Relaxed structures: InAl4P3As2

Biaxial strain was applied to InAl4P3As2 in the (001) plane. Positive strain is tensile. Indices refer to the conventional cell of the ordered crystal (Imm2). The atoms and the rest of the lattice relaxed, so that the only stress is the imposed one.

InAl4P3As2 (Imm2), relaxed in LDA (CP2K):
{"group": "Imm2", "cell": {"a": 3.953, "b": 19.748, "c": 5.588}, "sites": [["Al", "4d", 0, 0.1993, 0.9897], ["Al", "4d", 0, 0.3998, 0.007], ["As", "4d", 0, 0.3014, 0.7434], ["In", "2a", 0, 0, 0.0065], ["P", "2b", 0, 0.5, 0.7826], ["P", "4d", 0, 0.1037, 0.7404]]}

InAl4P3As2 (Imm2), -1.2% biaxial strain in the (001) plane, relaxed in HSE06 (our DFT code):
{"group": "Imm2", "cell": {"a": 3.939, "b": 19.686, "c": 5.708}, "sites": [["Al", "4d", 0, 0.1994, 0.9891], ["Al", "4d", 0, 0.3997, 0.0072], ["As", "4d", 0, 0.3015, 0.7429], ["In", "2a", 0, 0, 0.0072], ["P", "2b", 0, 0.5, 0.7825], ["P", "4d", 0, 0.1036, 0.741]]}

InAl4P3As2 (Imm2), -1.2% biaxial strain in the (001) plane, relaxed in PBEsol (our DFT code):
{"group": "Imm2", "cell": {"a": 3.934, "b": 19.652, "c": 5.699}, "sites": [["Al", "4d", 0, 0.1994, 0.0108], ["Al", "4d", 0, 0.3998, 0.9927], ["As", "4d", 0, 0.3015, 0.2569], ["In", "2a", 0, 0, 0.993], ["P", "2b", 0, 0.5, 0.2182], ["P", "4d", 0, 0.1035, 0.259]]}

InAl4P3As2 (Imm2), -1.2% biaxial strain in the (001) plane, relaxed in r2SCAN (our DFT code):
{"group": "Imm2", "cell": {"a": 3.939, "b": 19.689, "c": 5.709}, "sites": [["Al", "4d", 0, 0.1995, 0.0104], ["Al", "4d", 0, 0.3996, 0.9931], ["As", "4d", 0, 0.3015, 0.257], ["In", "2a", 0, 0, 0.9933], ["P", "2b", 0, 0.5, 0.217], ["P", "4d", 0, 0.1039, 0.2592]]}

InAl4P3As2 (Imm2), -2.4% biaxial strain in the (001) plane, relaxed in HSE06 (our DFT code):
{"group": "Imm2", "cell": {"a": 3.891, "b": 19.447, "c": 5.773}, "sites": [["Al", "4d", 0, 0.1995, 0.9891], ["Al", "4d", 0, 0.3996, 0.0072], ["As", "4d", 0, 0.3016, 0.7427], ["In", "2a", 0, 0, 0.0072], ["P", "2b", 0, 0.5, 0.7824], ["P", "4d", 0, 0.1037, 0.7412]]}

InAl4P3As2 (Imm2), -2.4% biaxial strain in the (001) plane, relaxed in PBEsol (our DFT code):
{"group": "Imm2", "cell": {"a": 3.887, "b": 19.413, "c": 5.767}, "sites": [["Al", "4d", 0, 0.1995, 0.0108], ["Al", "4d", 0, 0.3997, 0.9927], ["As", "4d", 0, 0.3016, 0.2571], ["In", "2a", 0, 0, 0.993], ["P", "2b", 0, 0.5, 0.2184], ["P", "4d", 0, 0.1035, 0.2587]]}

InAl4P3As2 (Imm2), -2.4% biaxial strain in the (001) plane, relaxed in r2SCAN (our DFT code):
{"group": "Imm2", "cell": {"a": 3.891, "b": 19.449, "c": 5.774}, "sites": [["Al", "4d", 0, 0.1996, 0.0104], ["Al", "4d", 0, 0.3995, 0.9931], ["As", "4d", 0, 0.3015, 0.2572], ["In", "2a", 0, 0, 0.9933], ["P", "2b", 0, 0.5, 0.2172], ["P", "4d", 0, 0.1039, 0.259]]}

InAl4P3As2 (Imm2), -3.6% biaxial strain in the (001) plane, relaxed in HSE06 (our DFT code):
{"group": "Imm2", "cell": {"a": 3.844, "b": 19.208, "c": 5.837}, "sites": [["Al", "4d", 0, 0.1996, 0.989], ["Al", "4d", 0, 0.3995, 0.0072], ["As", "4d", 0, 0.3017, 0.7426], ["In", "2a", 0, 0, 0.0073], ["P", "2b", 0, 0.5, 0.7823], ["P", "4d", 0, 0.1037, 0.7414]]}

InAl4P3As2 (Imm2), -3.6% biaxial strain in the (001) plane, relaxed in PBEsol (our DFT code):
{"group": "Imm2", "cell": {"a": 3.839, "b": 19.175, "c": 5.833}, "sites": [["Al", "4d", 0, 0.1996, 0.0109], ["Al", "4d", 0, 0.3996, 0.9927], ["As", "4d", 0, 0.3017, 0.2573], ["In", "2a", 0, 0, 0.9929], ["P", "2b", 0, 0.5, 0.2185], ["P", "4d", 0, 0.1036, 0.2585]]}

InAl4P3As2 (Imm2), -3.6% biaxial strain in the (001) plane, relaxed in r2SCAN (our DFT code):
{"group": "Imm2", "cell": {"a": 3.843, "b": 19.21, "c": 5.838}, "sites": [["Al", "4d", 0, 0.1997, 0.0105], ["Al", "4d", 0, 0.3994, 0.9931], ["As", "4d", 0, 0.3016, 0.2573], ["In", "2a", 0, 0, 0.9933], ["P", "2b", 0, 0.5, 0.2173], ["P", "4d", 0, 0.104, 0.2588]]}

InAl4P3As2 (Imm2), -3.6% biaxial strain in the (001) plane, relaxed in LDA (CP2K):
{"group": "Imm2", "cell": {"a": 3.81, "b": 19.037, "c": 5.785}, "sites": [["Al", "4d", 0, 0.1995, 0.9896], ["Al", "4d", 0, 0.3996, 0.007], ["As", "4d", 0, 0.3016, 0.7429], ["In", "2a", 0, 0, 0.0065], ["P", "2b", 0, 0.5, 0.7822], ["P", "4d", 0, 0.1038, 0.7411]]}

InAl4P3As2 (Imm2), -3.6% biaxial strain in the (001) plane, other dimensions held, relaxed in HSE06 (our DFT code):
{"group": "Imm2", "cell": {"a": 3.844, "b": 19.208, "c": 5.642}, "sites": [["Al", "4d", 0, 0.1997, 0.0109], ["Al", "4d", 0, 0.3995, 0.9926], ["As", "4d", 0, 0.3017, 0.2574], ["In", "2a", 0, 0, 0.9933], ["P", "2b", 0, 0.5, 0.217], ["P", "4d", 0, 0.1038, 0.259]]}

InAl4P3As2 (Imm2), -3.6% biaxial strain in the (001) plane, other dimensions held, relaxed in PBEsol (our DFT code):
{"group": "Imm2", "cell": {"a": 3.839, "b": 19.175, "c": 5.629}, "sites": [["Al", "4d", 0, 0.1997, 0.0108], ["Al", "4d", 0, 0.3996, 0.9924], ["As", "4d", 0, 0.3017, 0.2573], ["In", "2a", 0, 0, 0.9935], ["P", "2b", 0, 0.5, 0.2177], ["P", "4d", 0, 0.1037, 0.2589]]}

InAl4P3As2 (Imm2), -3.6% biaxial strain in the (001) plane, other dimensions held, relaxed in r2SCAN (our DFT code):
{"group": "Imm2", "cell": {"a": 3.843, "b": 19.21, "c": 5.643}, "sites": [["Al", "4d", 0, 0.1998, 0.9897], ["Al", "4d", 0, 0.3995, 0.0071], ["As", "4d", 0, 0.3016, 0.7428], ["In", "2a", 0, 0, 0.006], ["P", "2b", 0, 0.5, 0.7833], ["P", "4d", 0, 0.1041, 0.7408]]}
